Crystal record: ScCdInO4 (Imma)

The starting structure is that of CdIn2O4 (Fd-3m), with half of the In replaced by Sc in one ordered arrangement.

The geometry is from PBE (VASP, 520 eV cutoff) under symmetry constraints. Single-point runs followed with r2SCAN (VASP). Values from the machine-learned potential MACE-MPA-0 follow a separate relaxation.

Computing times, on virtual CPUs of a shared server
Method | k-points | One run
PBE (VASP) | 6×6×6 | 3.2 min on 4 CPUs
r2SCAN (VASP) | 6×6×6 | 3.8 min on 8 CPUs
MACE-MPA-0 | n/a | under 1 s on 1 CPU
One run is the wall time to compute the 14-atom cell from scratch, at fixed geometry with those k-points, plus any analysis of its bands, orbitals and charges, which differs between methods.

In PBE, the valence edge lies off the points of symmetry and was only roughly located, which at times puts the hole mass 10% or more off.

Property | PBE | MACE-MPA-0 | r2SCAN
Band gap (eV) | 1.84 | n/a | 2.33
Formation energy (eV/atom) | −2.128 | −2.274 | n/a
Volume per atom (Å³) | 13.99 | 13.95 | n/a
Bulk modulus (GPa) | n/a | 129 | n/a
Harmonic-mean electron mass (m_e) | 0.260 | n/a | 0.284
Harmonic-mean hole mass (m_e) | 2.35 | n/a | 2.36

In PBE the gap is indirect; the valence edge is mainly O p; the conduction edge is mainly In s, O s and Cd s.

At 0 K, MACE-MPA-0 finds no imaginary vibration at the zone centre.

The crystal is orthorhombic (Imma). Its primitive cell in POSCAR format:
ScCdInO4
1.0
-3.2367 4.6225 -3.2724
3.2367 4.6225 3.2724
3.2367 -4.6225 -3.2724
O Sc Cd In
8 2 2 2
Direct
0.7325 0.2086 0.9761
0.7053 0.2402 0.4651
0.2675 0.2436 0.4761
0.2751 0.2402 0.0349
0.7325 0.7564 0.5239
0.7249 0.7598 0.9651
0.2675 0.7914 0.0239
0.2947 0.7598 0.5349
0.5 0.5 0.5
0.5 0 0
0.1219 0.3719 0.75
0.8781 0.6281 0.25
0 0 0
0.5 0 0.5

Sc has 6 O at 2.15 to 2.16 Å; Cd has 4 O at 2.23 Å; In has 6 O at 2.20 to 2.23 Å.